Relaxed structures from a DFT study of Nb on Al's site in Al2O3 (R-3c)

They can include metastable forms and reference structures, such as a clean host or a free molecule. Learned potentials proposed many of the starting structures, and made any amorphous part.

A periodic cell (Al75NbO114, charge -1, atomic moments summing to 2.4 μB), relaxed in r2SCAN:
190
Lattice="7.1392 9.6176 4.3319 11.8987 -1.3739 -4.3319 -4.7595 10.9915 -4.3319" pbc="T T T"
O 7.979 7.889 -7.646
O 5.223 9.753 -7.646
O 8.215 11.209 -7.646
Nb 7.139 9.617 -6.771
Al 7.146 6.847 -6.257
Al 4.737 10.997 -6.257
Al 9.535 11.008 -6.257
O 8.795 4.222 -5.404
O 6.211 5.473 -5.412
O 10.981 5.493 -5.417
O 4.017 6.748 -5.405
O 8.802 6.747 -5.403
O 11.185 8.348 -5.405
O 1.647 8.352 -5.417
O 3.822 9.612 -5.403
O 1.639 10.881 -5.404
O 11.192 10.885 -5.412
O 4.014 12.493 -5.412
O 8.793 12.493 -5.403
O 10.983 13.748 -5.405
O 6.215 13.756 -5.405
O 8.789 15.007 -5.417
O 6.389 8.225 -5.283
O 8.72 9.663 -5.283
O 6.309 10.964 -5.283
Al 7.14 4.121 -4.57
Al 11.901 4.133 -4.572
Al 0.008 8.235 -4.572
Al 2.379 12.364 -4.57
Al 11.898 12.367 -4.57
Al 9.508 16.484 -4.572
Al 4.742 8.228 -4.545
Al 9.541 8.235 -4.545
Al 7.135 12.388 -4.545
Al 11.893 1.405 -4.101
Al 4.761 5.492 -4.088
Al 9.516 5.494 -4.093
Al -2.35 9.606 -4.101
Al 2.379 9.621 -4.093
Al 7.139 9.617 -4.086
Al 11.901 9.62 -4.088
Al 4.755 13.74 -4.088
Al 9.522 13.737 -4.093
Al 11.874 17.841 -4.101
O 12.629 2.895 -3.256
O 12.627 5.397 -3.252
O 0.74 6.975 -3.252
O -1.428 8.224 -3.256
O 8.05 16.48 -3.252
O 10.216 17.733 -3.256
O 7.983 0.049 -3.234
O 10.239 1.273 -3.246
O 7.862 2.87 -3.248
O 5.68 4.119 -3.246
O 10.438 4.127 -3.247
O 3.107 5.386 -3.249
O 7.865 5.389 -3.245
O 5.464 6.957 -3.203
O 10.25 6.974 -3.242
O 3.295 8.245 -3.242
O 8.071 8.245 -3.218
O 12.82 8.242 -3.249
O 0.735 9.506 -3.247
O 5.485 9.496 -3.218
O 10.281 9.497 -3.203
O -1.638 11.104 -3.247
O 3.115 11.103 -3.245
O 7.861 11.111 -3.218
O 12.63 11.103 -3.246
O 0.935 12.365 -3.248
O 5.672 12.398 -3.203
O 10.438 12.36 -3.245
O 3.107 13.629 -3.246
O 7.872 13.633 -3.242
O 12.62 13.617 -3.248
O -1.57 13.671 -3.234
O 15.004 15.132 -3.235
O 5.49 15.225 -3.249
O 10.245 15.219 -3.247
O 12.815 16.474 -3.247
Al 9.516 2.75 -2.403
Al 14.283 2.747 -2.412
Al 4.755 2.754 -2.403
Al -2.382 6.865 -2.412
Al 2.382 6.872 -2.404
Al 7.135 6.874 -2.401
Al 11.896 6.87 -2.404
Al 0.003 10.993 -2.403
Al 4.765 10.993 -2.401
Al 9.517 10.985 -2.401
Al 14.275 10.984 -2.403
Al 2.387 15.114 -2.404
Al 7.14 15.11 -2.404
Al 11.898 15.109 -2.403
Al 9.517 19.239 -2.412
Al 4.757 0.002 -1.924
Al 2.387 4.136 -1.938
Al 7.139 4.127 -1.925
Al 11.899 4.125 -1.929
Al 0.003 8.241 -1.929
Al 4.763 8.244 -1.911
Al 9.516 8.246 -1.911
Al 14.262 8.243 -1.938
Al 2.384 12.363 -1.925
Al 7.138 12.362 -1.911
Al 11.894 12.362 -1.925
Al 16.657 12.362 -1.924
Al 0.003 16.488 -1.924
Al 4.768 16.473 -1.938
Al 9.516 16.486 -1.929
O 4.038 1.494 -1.085
O 1.472 2.778 -1.132
O 6.22 2.752 -1.08
O -0.729 4.02 -1.083
O 4.04 4.023 -1.091
O 8.787 4.016 -1.083
O 1.653 5.615 -1.086
O 6.414 5.608 -1.075
O 11.169 5.607 -1.087
O 15.92 5.602 -1.083
O 3.834 6.872 -1.074
O 8.598 6.869 -1.074
O 13.348 6.867 -1.086
O 1.651 8.133 -1.087
O 6.412 8.132 -1.066
O 11.168 8.128 -1.074
O 15.896 8.129 -1.132
O 4.03 9.728 -1.074
O 8.79 9.73 -1.066
O 13.533 9.731 -1.091
O 1.464 10.99 -1.083
O 6.216 10.99 -1.066
O 10.974 10.994 -1.075
O 15.724 10.993 -1.085
O 4.029 12.25 -1.075
O 8.789 12.255 -1.073
O 13.544 12.254 -1.08
O 1.653 13.846 -1.08
O 11.165 13.845 -1.083
O 6.415 13.852 -1.074
O 3.844 15.098 -1.091
O 8.598 15.113 -1.087
O 1.654 16.364 -1.085
O 6.416 16.369 -1.086
O 4.05 17.945 -1.132
O 6.226 19.23 -1.083
Al 2.395 1.414 -0.249
Al 4.762 5.502 -0.238
Al 9.521 5.496 -0.243
Al 2.379 9.615 -0.243
Al 7.139 9.617 -0.221
Al 11.892 9.616 -0.238
Al 16.615 9.61 -0.249
Al 4.763 13.734 -0.238
Al 9.517 13.741 -0.243
Al 2.407 17.827 -0.249
Al 4.787 2.761 0.244
Al 2.379 6.87 0.239
Al 7.142 6.869 0.247
Al 11.898 6.869 0.239
Al 4.758 10.989 0.247
Al 9.518 10.994 0.248
Al 14.253 11.008 0.244
Al 2.377 15.083 0.244
Al 7.14 15.113 0.239
O 5.504 4.246 1.082
O 3.305 5.501 1.085
O 8.064 5.489 1.076
O 5.488 6.764 1.089
O 10.255 6.754 1.071
O 3.102 8.35 1.071
O 7.865 8.354 1.092
O 12.621 8.355 1.085
O 5.682 9.62 1.092
O 10.436 9.615 1.089
O 3.101 10.88 1.076
O 7.869 10.878 1.092
O 12.608 10.887 1.083
O 5.493 12.473 1.089
O 10.252 12.483 1.076
O 3.305 13.718 1.082
O 8.061 13.747 1.072
O 5.491 14.996 1.085
Al 9.516 8.232 1.926
Al 4.751 8.251 1.926
Al 7.15 12.369 1.926
Al 7.139 9.617 2.441
O 6.212 8.234 3.26
O 8.8 9.506 3.261
O 6.405 11.112 3.261

A periodic cell (Al75NbO114, charge +1, atomic moments summing to 0.9 μB), relaxed in r2SCAN:
190
Lattice="7.1392 9.6176 4.3319 11.8987 -1.3739 -4.3319 -4.7595 10.9915 -4.3319" pbc="T T T"
O 7.971 8.002 -7.606
O 5.367 9.711 -7.619
O 8.136 11.103 -7.625
Nb 7.089 9.595 -6.813
Al 9.579 11.035 -6.258
Al 7.155 6.78 -6.247
Al 4.676 11.053 -6.22
O 8.793 4.233 -5.413
O 6.213 5.467 -5.409
O 10.978 5.499 -5.42
O 4.034 6.755 -5.416
O 8.798 6.755 -5.412
O 6.426 8.27 -5.356
O 1.663 8.355 -5.42
O 11.169 8.357 -5.417
O 3.848 9.616 -5.417
O 8.615 9.648 -5.386
O 1.657 10.881 -5.414
O 6.349 10.92 -5.354
O 11.186 10.884 -5.408
O 4.006 12.509 -5.399
O 8.789 12.477 -5.414
O 6.213 13.746 -5.416
O 10.976 13.739 -5.413
O 8.787 14.997 -5.419
Al 7.144 4.109 -4.564
Al 11.903 4.14 -4.579
Al 0.02 8.231 -4.579
Al 9.535 8.232 -4.552
Al 2.364 12.373 -4.557
Al 7.141 12.397 -4.551
Al 11.904 12.37 -4.565
Al 9.498 16.477 -4.579
Al 4.74 8.227 -4.544
Al 11.89 1.427 -4.122
Al 4.759 5.484 -4.086
Al 9.518 5.492 -4.091
Al -2.316 9.606 -4.128
Al 2.379 9.623 -4.089
Al 11.904 9.619 -4.088
Al 9.525 13.739 -4.09
Al 4.754 13.751 -4.081
Al 11.853 17.794 -4.147
Al 7.132 9.623 -4.008
O 12.628 2.878 -3.255
O 10.443 4.123 -3.254
O 3.109 5.385 -3.25
O 12.627 5.39 -3.253
O 0.738 6.979 -3.255
O -1.435 8.233 -3.258
O 12.82 8.243 -3.25
O 0.732 9.507 -3.252
O 10.251 15.225 -3.254
O 8.062 16.486 -3.253
O 10.24 17.741 -3.258
O 8.044 0.015 -3.244
O 10.246 1.245 -3.236
O 7.871 2.858 -3.248
O 5.685 4.117 -3.245
O 7.868 5.385 -3.25
O 5.481 6.972 -3.238
O 10.247 6.98 -3.248
O 3.301 8.246 -3.248
O 8.064 8.244 -3.241
O 5.482 9.503 -3.235
O 10.251 9.505 -3.247
O -1.651 11.109 -3.244
O 3.111 11.105 -3.249
O 7.869 11.109 -3.239
O 12.628 11.103 -3.246
O 0.922 12.368 -3.247
O 5.678 12.379 -3.237
O 10.442 12.364 -3.249
O -1.62 13.647 -3.247
O 3.106 13.631 -3.242
O 7.872 13.63 -3.248
O 12.629 13.626 -3.249
O 5.493 15.227 -3.25
O 15.01 15.182 -3.248
O 12.837 16.49 -3.243
Al 4.758 2.751 -2.406
Al 9.52 2.765 -2.404
Al 14.279 2.76 -2.412
Al -2.363 6.863 -2.414
Al 2.381 6.87 -2.407
Al 7.137 6.864 -2.4
Al 11.898 6.87 -2.408
Al 0.009 10.989 -2.406
Al 4.756 11 -2.397
Al 9.526 10.992 -2.4
Al 14.275 10.988 -2.408
Al 2.385 15.115 -2.406
Al 7.143 15.114 -2.407
Al 11.894 15.105 -2.404
Al 9.512 19.227 -2.412
Al 4.767 0.001 -1.932
Al 2.384 4.13 -1.934
Al 7.139 4.124 -1.921
Al 11.897 4.128 -1.929
Al 0.006 8.244 -1.929
Al 4.759 8.241 -1.91
Al 9.522 8.245 -1.915
Al 14.271 8.242 -1.934
Al 2.381 12.367 -1.919
Al 7.138 12.368 -1.913
Al 11.899 12.364 -1.922
Al 16.657 12.37 -1.934
Al 0.001 16.478 -1.935
Al 4.769 16.478 -1.935
Al 9.521 16.48 -1.928
O 4.04 1.486 -1.086
O 1.458 2.761 -1.104
O 6.217 2.752 -1.08
O -0.731 4.017 -1.084
O 4.032 4.014 -1.086
O 8.79 4.019 -1.084
O 1.652 5.611 -1.088
O 6.411 5.608 -1.081
O 11.169 5.609 -1.088
O 15.919 5.595 -1.094
O 3.837 6.871 -1.081
O 8.597 6.873 -1.083
O 13.355 6.868 -1.088
O 1.653 8.135 -1.087
O 6.412 8.134 -1.08
O 11.172 8.133 -1.084
O 15.923 8.125 -1.098
O 4.032 9.729 -1.079
O 8.789 9.729 -1.081
O 13.55 9.727 -1.083
O 1.459 10.99 -1.084
O 6.219 10.99 -1.08
O 10.977 10.99 -1.082
O 15.729 11.003 -1.087
O 4.031 12.254 -1.079
O 8.789 12.252 -1.081
O 13.548 12.251 -1.08
O 1.652 13.849 -1.08
O 11.167 13.848 -1.084
O 6.414 13.852 -1.081
O 3.842 15.109 -1.086
O 8.601 15.11 -1.087
O 1.65 16.367 -1.086
O 6.418 16.373 -1.089
O 4.047 17.961 -1.106
O 6.233 19.231 -1.089
Al 2.401 1.396 -0.265
Al 16.618 9.636 -0.274
Al 2.403 17.821 -0.263
Al 4.76 5.497 -0.244
Al 9.521 5.5 -0.245
Al 2.381 9.618 -0.244
Al 7.141 9.617 -0.239
Al 11.899 9.617 -0.244
Al 4.764 13.739 -0.244
Al 9.519 13.737 -0.244
Al 4.773 2.76 0.239
Al 2.379 6.871 0.236
Al 7.143 6.867 0.242
Al 11.899 6.869 0.236
Al 4.758 10.991 0.243
Al 9.521 10.993 0.243
Al 14.26 11 0.24
Al 2.382 15.088 0.238
Al 7.144 15.113 0.236
O 5.496 4.24 1.083
O 3.304 5.5 1.08
O 8.064 5.495 1.081
O 5.493 6.761 1.086
O 10.253 6.758 1.073
O 3.107 8.354 1.076
O 7.868 8.355 1.086
O 12.628 8.354 1.079
O 5.684 9.618 1.088
O 10.441 9.617 1.085
O 3.109 10.879 1.085
O 7.869 10.878 1.088
O 12.622 10.881 1.084
O 5.491 12.472 1.088
O 10.25 12.477 1.082
O 3.306 13.728 1.083
O 8.063 13.743 1.076
O 5.494 14.998 1.081
Al 4.757 8.245 1.903
Al 9.522 8.237 1.91
Al 7.146 12.369 1.912
Al 7.144 9.615 2.402
O 6.227 8.24 3.272
O 8.792 9.506 3.262
O 6.406 11.093 3.272

A periodic cell (Al31NbO48, charge +2), relaxed in HSE06:
80
Lattice="-4.7595 -8.2436 0 -9.5189 0 0 -4.7595 -2.7479 -8.6638" pbc="T T T"
Al -9.554 -8.178 -8.476
Al -7.177 -4.189 -8.476
Al -11.819 -4.125 -8.476
Al -14.276 -8.245 -8.424
O -13.355 -9.619 -7.58
O -8.597 -9.552 -7.589
O -15.927 -8.353 -7.581
O -11.174 -8.379 -7.573
O -13.546 -6.759 -7.58
O -8.793 -6.753 -7.593
O -10.967 -5.495 -7.593
O -6.19 -5.491 -7.575
O -13.486 -4.266 -7.589
O -8.789 -4.241 -7.592
O -6.466 -2.67 -7.591
O -11.184 -2.618 -7.574
Nb -4.757 -2.75 -6.797
Al -11.88 -6.857 -6.743
Al -7.157 -6.864 -6.743
Al -9.512 -2.77 -6.743
Al -9.517 -5.497 -6.256
Al -16.554 -9.567 -6.227
Al -11.993 -9.556 -6.226
Al -14.282 -5.613 -6.226
O -14.965 -9.732 -5.401
O -10.291 -9.73 -5.392
O -12.646 -8.1 -5.401
O -7.875 -8.144 -5.423
O -15.218 -6.906 -5.401
O -10.444 -6.872 -5.422
O -12.629 -5.598 -5.423
O -7.862 -5.614 -5.422
O -5.466 -4.053 -5.395
O -10.244 -4.008 -5.422
O -8.046 -2.752 -5.423
O -12.794 -2.711 -5.394
Al -9.513 -8.213 -4.556
Al -11.871 -4.142 -4.555
Al -7.166 -4.136 -4.555
Al -14.276 -8.245 -4.536
Al -11.898 -6.869 -4.084
Al -7.137 -6.874 -4.084
Al -9.514 -2.748 -4.084
Al -4.758 -2.748 -3.98
O -8.784 -6.982 -3.251
O -11.17 -5.387 -3.251
O -6.411 -5.384 -3.25
O -8.596 -4.12 -3.251
O -3.83 -4.127 -3.25
O -10.972 -8.243 -3.25
O -6.212 -8.247 -3.24
O -13.55 -6.982 -3.24
O -11.166 -2.863 -3.25
O -6.414 -2.863 -3.249
O -8.787 -1.26 -3.24
O -4.026 -1.256 -3.25
Al -9.517 -5.497 -2.42
Al -4.761 -5.506 -2.423
Al -7.142 -1.368 -2.423
Al -2.368 -1.374 -2.423
Al -14.276 -8.245 -1.922
Al -9.509 -8.241 -1.929
Al -11.898 -4.132 -1.929
Al -7.144 -4.117 -1.928
O -7.859 -8.366 -1.084
O -12.626 -8.347 -1.058
O -10.226 -6.76 -1.089
O -5.495 -6.767 -1.059
O -12.829 -5.499 -1.084
O -8.069 -5.48 -1.088
O -10.255 -4.254 -1.089
O -5.491 -4.228 -1.096
O -7.863 -2.629 -1.084
O -3.111 -2.648 -1.096
O -10.428 -1.379 -1.058
O -5.669 -1.375 -1.097
Al -11.853 -6.849 -0.286
Al -7.177 -6.845 -0.286
Al -9.52 -2.798 -0.286
Al -4.757 -2.75 -0.246

A periodic cell (Al31NbO48, charge +1, net moment 1 μB), relaxed in HSE06:
80
Lattice="-4.7595 -8.2436 0 -9.5189 0 0 -4.7595 -2.7479 -8.6638" pbc="T T T"
Al -9.522 -8.199 -8.452
Al -7.179 -4.183 -8.477
Al -11.84 -4.13 -8.459
Al -14.278 -8.247 -8.424
O -13.364 -9.612 -7.575
O -8.521 -9.515 -7.625
O -11.164 -8.377 -7.569
O -15.904 -8.335 -7.577
O -13.538 -6.791 -7.577
O -8.781 -6.744 -7.591
O -10.956 -5.506 -7.593
O -6.196 -5.487 -7.577
O -13.448 -4.355 -7.606
O -8.792 -4.237 -7.591
O -6.522 -2.654 -7.617
O -11.17 -2.629 -7.578
Nb -4.809 -2.769 -6.803
Al -11.878 -6.861 -6.743
Al -7.141 -6.863 -6.74
Al -9.518 -2.761 -6.745
Al -16.597 -9.574 -6.257
Al -9.514 -5.495 -6.259
Al -11.98 -9.559 -6.221
Al -14.262 -5.584 -6.246
O -14.986 -9.731 -5.407
O -10.305 -9.694 -5.358
O -12.645 -8.104 -5.397
O -7.869 -8.133 -5.415
O -15.209 -6.893 -5.404
O -10.441 -6.865 -5.419
O -12.617 -5.607 -5.413
O -7.863 -5.611 -5.418
O -5.471 -4.092 -5.361
O -10.246 -4.007 -5.422
O -8.052 -2.751 -5.419
O -12.804 -2.716 -5.391
Al -9.517 -8.215 -4.56
Al -11.882 -4.131 -4.563
Al -7.157 -4.137 -4.554
Al -14.284 -8.244 -4.548
Al -11.9 -6.864 -4.082
Al -7.138 -6.872 -4.087
Al -9.517 -2.748 -4.09
Al -4.765 -2.743 -4.017
O -8.789 -6.978 -3.251
O -11.166 -5.379 -3.252
O -8.597 -4.124 -3.256
O -3.83 -4.119 -3.251
O -10.979 -8.234 -3.236
O -6.213 -8.244 -3.242
O -13.552 -6.981 -3.24
O -6.414 -5.392 -3.235
O -11.165 -2.856 -3.248
O -6.414 -2.867 -3.246
O -8.791 -1.26 -3.246
O -4.031 -1.255 -3.249
Al -9.518 -5.495 -2.414
Al -4.754 -5.499 -2.414
Al -7.145 -1.374 -2.415
Al -2.376 -1.368 -2.424
Al -14.275 -8.244 -1.92
Al -9.521 -8.24 -1.929
Al -11.891 -4.124 -1.932
Al -7.138 -4.127 -1.929
O -12.627 -8.359 -1.068
O -7.87 -8.363 -1.097
O -10.238 -6.756 -1.085
O -5.49 -6.77 -1.057
O -12.818 -5.487 -1.104
O -8.067 -5.49 -1.089
O -10.245 -4.24 -1.089
O -5.486 -4.237 -1.088
O -7.856 -2.646 -1.105
O -3.113 -2.643 -1.096
O -10.431 -1.376 -1.061
O -5.673 -1.379 -1.092
Al -11.879 -6.852 -0.266
Al -7.173 -6.853 -0.273
Al -9.497 -2.782 -0.263
Al -4.761 -2.754 -0.244

A periodic cell (Al31NbO48, net moment 2 μB), relaxed in HSE06:
80
Lattice="-4.7595 -8.2436 0 -9.5189 0 0 -4.7595 -2.7479 -8.6638" pbc="T T T"
Al -14.276 -8.245 -8.422
Al -9.524 -8.202 -8.445
Al -7.171 -4.155 -8.446
Al -11.852 -4.137 -8.449
O -13.397 -9.601 -7.573
O -8.483 -9.447 -7.643
O -11.167 -8.364 -7.576
O -15.887 -8.325 -7.574
O -13.541 -6.807 -7.574
O -8.78 -6.737 -7.59
O -10.958 -5.515 -7.591
O -6.206 -5.493 -7.577
O -13.445 -4.415 -7.641
O -8.809 -4.238 -7.589
O -11.175 -2.632 -7.578
O -6.611 -2.633 -7.635
Nb -4.76 -2.753 -6.816
Al -11.891 -6.873 -6.743
Al -7.136 -6.865 -6.742
Al -9.522 -2.753 -6.743
Al -16.619 -9.584 -6.257
Al -11.946 -9.599 -6.252
Al -14.267 -5.545 -6.255
Al -9.517 -5.497 -6.261
O -14.994 -9.73 -5.404
O -12.635 -8.123 -5.403
O -7.867 -8.127 -5.411
O -15.203 -6.883 -5.404
O -10.44 -6.868 -5.416
O -12.619 -5.613 -5.41
O -7.867 -5.612 -5.416
O -10.245 -4.012 -5.417
O -8.066 -2.753 -5.41
O -10.311 -9.689 -5.338
O -5.49 -4.09 -5.337
O -12.758 -2.714 -5.343
Al -14.278 -8.245 -4.564
Al -9.519 -8.227 -4.562
Al -11.882 -4.13 -4.562
Al -7.152 -4.134 -4.561
Al -11.898 -6.869 -4.09
Al -7.137 -6.873 -4.09
Al -9.516 -2.748 -4.091
Al -4.76 -2.749 -4.045
O -8.793 -6.978 -3.257
O -11.162 -5.381 -3.257
O -8.596 -4.13 -3.258
O -10.984 -8.232 -3.227
O -6.212 -8.245 -3.245
O -13.549 -6.983 -3.245
O -6.414 -5.4 -3.226
O -3.827 -4.118 -3.243
O -11.152 -2.856 -3.228
O -6.409 -2.87 -3.242
O -8.79 -1.259 -3.246
O -4.036 -1.257 -3.243
Al -9.517 -5.497 -2.412
Al -4.747 -5.498 -2.412
Al -7.144 -1.383 -2.413
Al -2.381 -1.365 -2.412
Al -14.276 -8.245 -1.924
Al -9.528 -8.242 -1.933
Al -11.888 -4.114 -1.933
Al -7.133 -4.135 -1.933
O -12.631 -8.358 -1.065
O -7.885 -8.36 -1.118
O -10.245 -6.755 -1.09
O -5.482 -6.77 -1.061
O -12.809 -5.478 -1.121
O -8.064 -5.5 -1.09
O -10.24 -4.239 -1.091
O -5.482 -4.236 -1.087
O -7.853 -2.656 -1.122
O -3.109 -2.637 -1.087
O -10.433 -1.368 -1.062
O -5.678 -1.38 -1.088
Al -7.17 -6.875 -0.256
Al -11.884 -6.84 -0.259
Al -9.493 -2.776 -0.257
Al -4.757 -2.751 -0.24

A periodic cell (Al31NbO48, charge -1, net moment 3 μB), relaxed in HSE06:
80
Lattice="-4.7595 -8.2436 0 -9.5189 0 0 -4.7595 -2.7479 -8.6638" pbc="T T T"
Al -14.276 -8.245 -8.422
Al -9.522 -8.217 -8.438
Al -11.871 -4.132 -8.438
Al -7.158 -4.141 -8.438
O -8.452 -9.412 -7.655
O -13.441 -4.461 -7.656
O -6.656 -2.617 -7.656
O -13.412 -9.593 -7.574
O -11.169 -8.354 -7.582
O -15.874 -8.318 -7.574
O -13.541 -6.823 -7.574
O -8.781 -6.734 -7.591
O -10.958 -5.515 -7.591
O -6.215 -5.5 -7.583
O -8.811 -4.239 -7.591
O -11.166 -2.635 -7.582
Nb -4.757 -2.749 -6.767
Al -11.899 -6.874 -6.743
Al -7.133 -6.872 -6.744
Al -9.518 -2.745 -6.744
Al -16.641 -9.601 -6.266
Al -11.918 -9.615 -6.266
Al -14.268 -5.519 -6.266
Al -9.517 -5.497 -6.266
O -14.992 -9.729 -5.407
O -12.635 -8.125 -5.407
O -7.866 -8.124 -5.408
O -15.201 -6.884 -5.406
O -10.44 -6.861 -5.415
O -12.616 -5.614 -5.408
O -7.873 -5.616 -5.415
O -10.237 -4.016 -5.416
O -8.067 -2.754 -5.408
O -10.346 -9.647 -5.295
O -5.508 -4.142 -5.297
O -12.694 -2.704 -5.295
Al -14.276 -8.245 -4.567
Al -9.522 -8.222 -4.559
Al -11.875 -4.13 -4.559
Al -7.153 -4.139 -4.559
Al -11.902 -6.871 -4.095
Al -7.134 -6.876 -4.095
Al -9.513 -2.744 -4.095
Al -4.757 -2.748 -4.1
O -8.794 -6.974 -3.261
O -11.158 -5.382 -3.261
O -8.597 -4.133 -3.261
O -10.99 -8.218 -3.212
O -6.212 -8.247 -3.247
O -13.55 -6.983 -3.247
O -6.423 -5.411 -3.212
O -3.824 -4.114 -3.242
O -11.136 -2.86 -3.212
O -6.405 -2.875 -3.242
O -8.787 -1.259 -3.247
O -4.041 -1.257 -3.242
Al -9.516 -5.497 -2.41
Al -4.745 -5.494 -2.414
Al -7.139 -1.388 -2.414
Al -2.386 -1.367 -2.414
Al -14.276 -8.245 -1.902
Al -9.535 -8.246 -1.936
Al -11.888 -4.107 -1.936
Al -7.128 -4.138 -1.936
O -12.624 -8.361 -1.072
O -7.894 -8.357 -1.137
O -10.247 -6.753 -1.093
O -5.484 -6.758 -1.074
O -12.803 -5.473 -1.137
O -8.065 -5.502 -1.093
O -10.238 -4.239 -1.093
O -5.48 -4.235 -1.085
O -7.853 -2.664 -1.138
O -3.111 -2.635 -1.085
O -10.442 -1.375 -1.074
O -5.681 -1.381 -1.085
Al -7.17 -6.883 -0.256
Al -11.89 -6.837 -0.255
Al -9.49 -2.773 -0.256
Al -4.758 -2.749 -0.239

A periodic cell (Al31NbO48, charge -2, net moment 2 μB), relaxed in HSE06:
80
Lattice="-4.7595 -8.2436 0 -9.5189 0 0 -4.7595 -2.7479 -8.6638" pbc="T T T"
Al -14.276 -8.245 -8.433
Al -9.518 -8.246 -8.42
Al -11.895 -4.121 -8.419
Al -7.134 -4.124 -8.419
O -13.406 -9.593 -7.585
O -8.462 -9.449 -7.629
O -15.877 -8.321 -7.585
O -11.192 -8.32 -7.63
O -13.543 -6.817 -7.586
O -8.79 -6.744 -7.596
O -10.96 -5.502 -7.595
O -6.232 -5.537 -7.631
O -13.466 -4.431 -7.628
O -8.797 -4.244 -7.596
O -11.121 -2.63 -7.636
O -6.62 -2.608 -7.625
Al -11.899 -6.866 -6.743
Al -7.14 -6.875 -6.743
Al -9.51 -2.751 -6.743
Nb -4.755 -2.748 -6.509
Al -16.613 -9.592 -6.284
Al -11.94 -9.597 -6.281
Al -14.275 -5.543 -6.281
Al -9.517 -5.498 -6.272
O -14.945 -9.715 -5.422
O -12.669 -8.091 -5.422
O -7.864 -8.126 -5.411
O -15.214 -6.929 -5.421
O -10.452 -6.818 -5.41
O -7.907 -5.65 -5.41
O -12.619 -5.617 -5.41
O -5.648 -4.358 -5.354
O -10.19 -4.03 -5.41
O -8.069 -2.753 -5.409
O -12.428 -2.717 -5.365
O -10.473 -9.424 -5.346
Al -14.276 -8.245 -4.57
Al -9.524 -8.197 -4.576
Al -7.18 -4.156 -4.575
Al -11.85 -4.143 -4.578
Al -11.91 -6.871 -4.103
Al -7.131 -6.884 -4.102
Al -9.51 -2.737 -4.103
Al -4.763 -2.749 -4.067
O -8.796 -6.974 -3.259
O -11.158 -5.381 -3.26
O -8.597 -4.134 -3.259
O -3.814 -4.121 -3.251
O -4.041 -1.244 -3.25
O -6.212 -8.255 -3.243
O -11.004 -8.191 -3.181
O -13.557 -6.979 -3.243
O -6.44 -5.436 -3.183
O -11.108 -2.86 -3.183
O -6.42 -2.88 -3.248
O -8.781 -1.255 -3.243
Al -9.517 -5.497 -2.41
Al -4.751 -5.49 -2.412
Al -7.135 -1.384 -2.411
Al -2.387 -1.373 -2.411
Al -14.276 -8.245 -1.9
Al -9.536 -8.24 -1.937
Al -11.883 -4.108 -1.939
Al -7.131 -4.142 -1.937
O -12.631 -8.366 -1.068
O -7.89 -8.353 -1.128
O -5.477 -6.763 -1.068
O -10.248 -6.746 -1.097
O -12.802 -5.477 -1.129
O -8.069 -5.507 -1.095
O -10.232 -4.24 -1.096
O -5.475 -4.232 -1.097
O -7.857 -2.663 -1.128
O -3.115 -2.632 -1.097
O -10.441 -1.366 -1.068
O -5.68 -1.387 -1.097
Al -7.155 -6.883 -0.242
Al -11.897 -6.849 -0.244
Al -9.496 -2.76 -0.242
Al -4.756 -2.749 -0.244

A periodic cell (Al31NbO48, charge +2), relaxed in DD-RSH-CAM:
80
Lattice="-4.7595 -8.2436 0 -9.5189 0 0 -4.7595 -2.7479 -8.6638" pbc="T T T"
Al -9.554 -8.177 -8.478
Al -7.177 -4.189 -8.478
Al -11.818 -4.125 -8.478
Al -14.276 -8.245 -8.425
O -13.352 -9.62 -7.58
O -8.599 -9.56 -7.59
O -15.928 -8.356 -7.58
O -11.177 -8.379 -7.574
O -13.548 -6.756 -7.58
O -8.795 -6.752 -7.593
O -10.965 -5.494 -7.593
O -6.189 -5.494 -7.576
O -13.491 -4.26 -7.59
O -8.789 -4.242 -7.592
O -6.458 -2.668 -7.592
O -11.183 -2.616 -7.575
Nb -4.756 -2.75 -6.791
Al -11.879 -6.856 -6.741
Al -7.158 -6.865 -6.742
Al -9.511 -2.771 -6.741
Al -9.517 -5.497 -6.257
Al -16.551 -9.565 -6.228
Al -11.996 -9.554 -6.227
Al -14.282 -5.616 -6.226
O -14.966 -9.733 -5.401
O -10.287 -9.732 -5.395
O -12.645 -8.1 -5.401
O -7.871 -8.143 -5.422
O -15.218 -6.905 -5.401
O -10.446 -6.871 -5.421
O -12.63 -5.602 -5.422
O -7.862 -5.616 -5.421
O -10.243 -4.007 -5.422
O -5.466 -4.049 -5.399
O -12.797 -2.713 -5.397
O -8.049 -2.75 -5.422
Al -9.511 -8.212 -4.555
Al -11.87 -4.144 -4.554
Al -7.168 -4.136 -4.554
Al -14.276 -8.245 -4.535
Al -11.899 -6.87 -4.084
Al -7.136 -6.873 -4.084
Al -9.515 -2.747 -4.084
Al -4.758 -2.748 -3.975
O -10.969 -8.244 -3.251
O -8.785 -6.985 -3.251
O -11.172 -5.385 -3.251
O -6.412 -5.381 -3.251
O -8.593 -4.119 -3.251
O -11.168 -2.864 -3.25
O -6.21 -8.247 -3.241
O -13.551 -6.984 -3.24
O -3.829 -4.125 -3.249
O -6.413 -2.865 -3.247
O -8.788 -1.257 -3.241
O -4.029 -1.255 -3.248
Al -9.517 -5.497 -2.419
Al -4.76 -5.505 -2.423
Al -7.143 -1.369 -2.423
Al -2.368 -1.373 -2.422
Al -14.276 -8.245 -1.924
Al -9.509 -8.241 -1.928
Al -11.897 -4.132 -1.928
Al -7.144 -4.118 -1.928
O -7.858 -8.367 -1.084
O -12.624 -8.349 -1.06
O -10.226 -6.758 -1.089
O -5.495 -6.765 -1.061
O -12.83 -5.499 -1.084
O -8.072 -5.482 -1.088
O -10.253 -4.255 -1.089
O -5.49 -4.231 -1.095
O -7.862 -2.628 -1.084
O -3.11 -2.645 -1.095
O -10.431 -1.38 -1.06
O -5.672 -1.375 -1.095
Al -11.853 -6.85 -0.286
Al -7.177 -6.845 -0.286
Al -9.521 -2.799 -0.287
Al -4.757 -2.75 -0.244
